Relaxed structures: BiAsO4

One point defect at a time was put into BiAsO4: O vacancy (site 3 of 4); H interstitial. The perfect cell has 24 atoms. Its lattice was held, and the atoms relaxed.

BiAsO4 (P21/c), relaxed in r2SCAN (VASP):
{"group": "P2_1/c", "cell": {"a": 6.761, "b": 7.205, "c": 8.313, "beta": 126.74}, "sites": [["As", "4e", 0.3136, 0.6632, 0.2015], ["Bi", "4e", 0.1966, 0.1341, 0.2814], ["O", "4e", 0.1327, 0.6434, 0.6112], ["O", "4e", 0.1627, 0.502, 0.2372], ["O", "4e", 0.3604, 0.6024, 0.0259], ["O", "4e", 0.3865, 0.2081, 0.1082]]}

A neutral O vacancy (site 3 of 4) in BiAsO4 (P21/c), 24-atom cell, relaxed in r2SCAN (VASP):
23
Lattice="-6.7607 0 0.0023 -1.7898 0 -6.6607 0 -7.205 0" pbc="T T T"
O -6.237 -2.837 -6.492
O -6.402 -5.837 -6.01
O -8.259 -1.083 -5.89
As -7.433 -2.453 -5.31
Bi -4.124 -2.638 -5.223
O -1.864 -3.635 -5.12
O -4.129 -7.179 -4.807
Bi -1.812 -6.289 -4.77
As -5.369 -6.033 -4.685
O -4.63 -4.601 -4.105
O -6.385 -2.133 -4.026
O -6.52 -6.452 -3.479
O -1.954 -0.742 -3.115
O -2.198 -5.098 -2.616
O -3.88 -2.513 -2.588
Bi -6.884 -1.086 -1.872
As -3.269 -0.989 -1.9
Bi -4.336 -4.37 -1.551
O -6.695 -3.619 -1.579
As -1.126 -4.803 -1.331
O -2.035 -1.571 -0.772
O -0.388 -6.202 -0.726
O -2.309 -4.312 -0.181

A neutral O vacancy (site 3 of 4) in BiAsO4 (P21/c), 24-atom cell, relaxed in PBEsol (GPAW):
23
Lattice="-6.7537 0 -0.0043 -1.7945 0 -6.6621 0 -7.1781 0" pbc="T T T"
O -6.222 -2.807 -6.523
O -6.399 -5.847 -6.024
O -8.3 -1.085 -5.917
As -7.435 -2.445 -5.324
Bi -4.141 -2.599 -5.219
O -1.865 -3.652 -5.108
Bi -1.796 -6.256 -4.766
O -4.11 -0.001 -4.768
As -5.36 -6.015 -4.679
O -4.611 -4.574 -4.097
O -6.351 -2.101 -4.051
O -6.537 -6.407 -3.462
O -1.935 -0.759 -3.139
O -2.223 -5.105 -2.611
O -3.893 -2.514 -2.62
Bi -6.887 -1.087 -1.867
As -3.283 -0.973 -1.926
Bi -4.324 -4.361 -1.558
O -6.69 -3.581 -1.602
As -1.125 -4.785 -1.327
O -2.044 -1.542 -0.767
O -0.353 -6.18 -0.709
O -2.33 -4.298 -0.175

A neutral H interstitial in BiAsO4 (P21/c), 24-atom cell, spin-polarized, relaxed in r2SCAN (VASP):
25
Lattice="-6.7607 0 0.0023 -1.7898 0 -6.6607 0 -7.205 0" pbc="T T T"
O -6.143 -2.859 -6.514
O -6.431 -5.673 -6.056
O -8.02 -0.974 -5.904
As -7.339 -2.426 -5.365
O -1.8 -3.575 -5.16
O -4.187 -0.035 -5.208
Bi -4.079 -2.778 -5.15
Bi -1.795 -6.248 -4.79
As -5.344 -6.081 -4.82
O -4.543 -4.742 -4.128
O -6.301 -2.217 -4.041
O -6.569 -6.534 -3.686
O -1.922 -0.707 -3.117
O -2.093 -5.03 -2.691
O -3.869 -2.491 -2.612
O -4.449 -7.023 -2.294
Bi -6.566 -1.002 -2.059
As -3.213 -1.015 -1.955
O -6.561 -3.69 -1.599
Bi -4.285 -4.523 -1.527
As -1.039 -4.814 -1.382
O -0.357 -6.264 -0.826
O -1.701 -1.609 -0.596
O -2.214 -4.372 -0.202
H -1.726 -0.767 -0.088

A neutral H interstitial in BiAsO4 (P21/c), 24-atom cell, spin-polarized, relaxed in PBEsol (GPAW):
25
Lattice="-6.7537 0 -0.0043 -1.7945 0 -6.6621 0 -7.1781 0" pbc="T T T"
O -6.121 -2.833 -6.542
O -6.438 -5.656 -6.056
O -8.032 -0.962 -5.939
As -7.34 -2.421 -5.383
O -1.813 -3.586 -5.166
O -4.162 -0.055 -5.214
Bi -4.096 -2.752 -5.149
Bi -1.784 -6.214 -4.798
As -5.33 -6.062 -4.813
O -4.509 -4.72 -4.113
O -6.281 -2.213 -4.05
O -6.574 -6.499 -3.668
O -1.905 -0.722 -3.141
O -2.11 -5.016 -2.691
O -3.892 -2.501 -2.646
O -4.459 -6.979 -2.295
Bi -6.569 -1.007 -2.053
As -3.213 -1.022 -1.966
O -6.547 -3.652 -1.605
Bi -4.27 -4.525 -1.54
As -1.036 -4.793 -1.375
O -0.339 -6.248 -0.803
O -1.71 -1.585 -0.597
O -2.236 -4.366 -0.191
H -1.753 -0.734 -0.069
